Relaxed structures: K2S

In K2S, every S atom was replaced by Se or Te. Each began in the structure of K2S, and the atoms and the lattice relaxed within its symmetry.

K2S (Fm-3m), relaxed in PW91 (GPAW):
{"group": "Fm-3m", "cell": {"a": 7.429}, "sites": [["K", "8c", 0.25, 0.25, 0.25], ["S", "4a", 0, 0, 0]]}

K2Se (Fm-3m), relaxed in r2SCAN (VASP):
{"group": "Fm-3m", "cell": {"a": 7.685}, "sites": [["K", "8c", 0.25, 0.25, 0.25], ["Se", "4a", 0, 0, 0]]}

K2Se (Fm-3m), relaxed in PW91 (GPAW):
{"group": "Fm-3m", "cell": {"a": 7.711}, "sites": [["K", "8c", 0.25, 0.25, 0.25], ["Se", "4a", 0, 0, 0]]}

K2Te (Fm-3m), relaxed in PW91 (GPAW):
{"group": "Fm-3m", "cell": {"a": 8.194}, "sites": [["K", "8c", 0.25, 0.25, 0.25], ["Te", "4a", 0, 0, 0]]}

K2Se (Fm-3m), held on the lattice of K2S, relaxed in r2SCAN (VASP):
{"group": "Fm-3m", "cell": {"a": 7.409}, "sites": [["K", "8c", 0.25, 0.25, 0.25], ["Se", "4a", 0, 0, 0]]}

K2Se (Fm-3m), held on the lattice of K2S, relaxed in PW91 (GPAW):
{"group": "Fm-3m", "cell": {"a": 7.43}, "sites": [["K", "8c", 0.25, 0.25, 0.25], ["Se", "4a", 0, 0, 0]]}
